Relaxed structures: PtSb2

Biaxial strain was applied to PtSb2 in the (001) plane. Positive strain is tensile. The atoms and the rest of the lattice relaxed, so that the only stress is the imposed one.

PtSb2 (Pa-3), relaxed in rev-vdW-DF2 (VASP):
{"group": "Pa-3", "cell": {"a": 6.522}, "sites": [["Pt", "4a", 0, 0, 0], ["Sb", "8c", 0.1257, 0.6257, 0.8743]]}

PtSb2 (Pa-3), relaxed in mBEEF (VASP):
{"group": "Pa-3", "cell": {"a": 6.43}, "sites": [["Pt", "4a", 0, 0, 0], ["Sb", "8c", 0.1255, 0.6255, 0.8745]]}

PtSb2 (Pa-3), -0.75% biaxial strain in the (001) plane, relaxed in r2SCAN (our DFT code):
{"group": "Pbca", "cell": {"a": 6.455, "b": 6.455, "c": 6.526}, "sites": [["Pt", "4a", 0, 0, 0], ["Sb", "8c", 0.124, 0.6243, 0.8743]]}

PtSb2 (Pa-3), -0.75% biaxial strain in the (001) plane, relaxed in PBEsol (our DFT code):
{"group": "Pbca", "cell": {"a": 6.413, "b": 6.413, "c": 6.488}, "sites": [["Pt", "4a", 0, 0, 0], ["Sb", "8c", 0.1249, 0.6251, 0.8731]]}

PtSb2 (Pa-3), -0.75% biaxial strain in the (001) plane, relaxed in rev-vdW-DF2 (VASP):
{"group": "Pbca", "cell": {"a": 6.473, "b": 6.473, "c": 6.547}, "sites": [["Pt", "4a", 0, 0, 0], ["Sb", "8c", 0.125, 0.6252, 0.8731]]}

PtSb2 (Pa-3), -0.75% biaxial strain in the (001) plane, relaxed in mBEEF (VASP):
{"group": "Pbca", "cell": {"a": 6.382, "b": 6.382, "c": 6.453}, "sites": [["Pt", "4a", 0, 0, 0], ["Sb", "8c", 0.1249, 0.6252, 0.8733]]}

PtSb2 (Pa-3), -0.75% biaxial strain in the (001) plane, relaxed in HSE06 (our DFT code):
{"group": "Pbca", "cell": {"a": 6.416, "b": 6.416, "c": 6.487}, "sites": [["Pt", "4a", 0, 0, 0], ["Sb", "8c", 0.124, 0.6242, 0.8743]]}

PtSb2 (Pa-3), -1.5% biaxial strain in the (001) plane, relaxed in r2SCAN (our DFT code):
{"group": "Pbca", "cell": {"a": 6.406, "b": 6.406, "c": 6.549}, "sites": [["Pt", "4a", 0, 0, 0], ["Sb", "8c", 0.1234, 0.6239, 0.8732]]}

PtSb2 (Pa-3), -1.5% biaxial strain in the (001) plane, relaxed in PBEsol (our DFT code):
{"group": "Pbca", "cell": {"a": 6.365, "b": 6.365, "c": 6.515}, "sites": [["Pt", "4a", 0, 0, 0], ["Sb", "8c", 0.1242, 0.6246, 0.8718]]}

PtSb2 (Pa-3), -1.5% biaxial strain in the (001) plane, relaxed in rev-vdW-DF2 (VASP):
{"group": "Pbca", "cell": {"a": 6.425, "b": 6.425, "c": 6.573}, "sites": [["Pt", "4a", 0, 0, 0], ["Sb", "8c", 0.1243, 0.6248, 0.8718]]}

PtSb2 (Pa-3), -1.5% biaxial strain in the (001) plane, relaxed in mBEEF (VASP):
{"group": "Pbca", "cell": {"a": 6.333, "b": 6.333, "c": 6.477}, "sites": [["Pt", "4a", 0, 0, 0], ["Sb", "8c", 0.1243, 0.6247, 0.872]]}

PtSb2 (Pa-3), -1.5% biaxial strain in the (001) plane, relaxed in HSE06 (our DFT code):
{"group": "Pbca", "cell": {"a": 6.368, "b": 6.368, "c": 6.509}, "sites": [["Pt", "4a", 0, 0, 0], ["Sb", "8c", 0.1234, 0.6239, 0.8731]]}

PtSb2 (Pa-3), -2.25% biaxial strain in the (001) plane, relaxed in r2SCAN (our DFT code):
{"group": "Pbca", "cell": {"a": 6.357, "b": 6.357, "c": 6.574}, "sites": [["Pt", "4a", 0, 0, 0], ["Sb", "8c", 0.1228, 0.6235, 0.8719]]}

PtSb2 (Pa-3), -2.25% biaxial strain in the (001) plane, relaxed in PBEsol (our DFT code):
{"group": "Pbca", "cell": {"a": 6.316, "b": 6.316, "c": 6.543}, "sites": [["Pt", "4a", 0, 0, 0], ["Sb", "8c", 0.1234, 0.624, 0.8704]]}

PtSb2 (Pa-3), -2.25% biaxial strain in the (001) plane, relaxed in rev-vdW-DF2 (VASP):
{"group": "Pbca", "cell": {"a": 6.376, "b": 6.376, "c": 6.601}, "sites": [["Pt", "4a", 0, 0, 0], ["Sb", "8c", 0.1236, 0.6242, 0.8704]]}

PtSb2 (Pa-3), -2.25% biaxial strain in the (001) plane, relaxed in mBEEF (VASP):
{"group": "Pbca", "cell": {"a": 6.285, "b": 6.285, "c": 6.503}, "sites": [["Pt", "4a", 0, 0, 0], ["Sb", "8c", 0.1237, 0.6243, 0.8708]]}

PtSb2 (Pa-3), -2.25% biaxial strain in the (001) plane, relaxed in HSE06 (our DFT code):
{"group": "Pbca", "cell": {"a": 6.319, "b": 6.319, "c": 6.534}, "sites": [["Pt", "4a", 0, 0, 0], ["Sb", "8c", 0.1228, 0.6234, 0.8718]]}

PtSb2 (Pa-3), -2.25% biaxial strain in the (001) plane, relaxed in LDA (SIESTA):
{"group": "Pbca", "cell": {"a": 6.314, "b": 6.314, "c": 6.543}, "sites": [["Pt", "4a", 0, 0, 0], ["Sb", "8c", 0.1231, 0.6238, 0.8705]]}

PtSb2 (Pa-3), -2.25% biaxial strain in the (001) plane, other dimensions held, relaxed in r2SCAN (our DFT code):
{"group": "Pbca", "cell": {"a": 6.357, "b": 6.357, "c": 6.504}, "sites": [["Pt", "4a", 0, 0, 0], ["Sb", "8c", 0.1235, 0.6239, 0.8728]]}

PtSb2 (Pa-3), -2.25% biaxial strain in the (001) plane, other dimensions held, relaxed in PBEsol (our DFT code):
{"group": "Pbca", "cell": {"a": 6.316, "b": 6.316, "c": 6.462}, "sites": [["Pt", "4a", 0, 0, 0], ["Sb", "8c", 0.1242, 0.6247, 0.8716]]}

PtSb2 (Pa-3), -2.25% biaxial strain in the (001) plane, other dimensions held, relaxed in rev-vdW-DF2 (VASP):
{"group": "Pbca", "cell": {"a": 6.376, "b": 6.376, "c": 6.522}, "sites": [["Pt", "4a", 0, 0, 0], ["Sb", "8c", 0.1244, 0.6248, 0.8715]]}

PtSb2 (Pa-3), -2.25% biaxial strain in the (001) plane, other dimensions held, relaxed in mBEEF (VASP):
{"group": "Pbca", "cell": {"a": 6.285, "b": 6.285, "c": 6.43}, "sites": [["Pt", "4a", 0, 0, 0], ["Sb", "8c", 0.1244, 0.6248, 0.8717]]}

PtSb2 (Pa-3), -2.25% biaxial strain in the (001) plane, other dimensions held, relaxed in HSE06 (our DFT code):
{"group": "Pbca", "cell": {"a": 6.319, "b": 6.319, "c": 6.465}, "sites": [["Pt", "4a", 0, 0, 0], ["Sb", "8c", 0.1235, 0.6239, 0.8727]]}
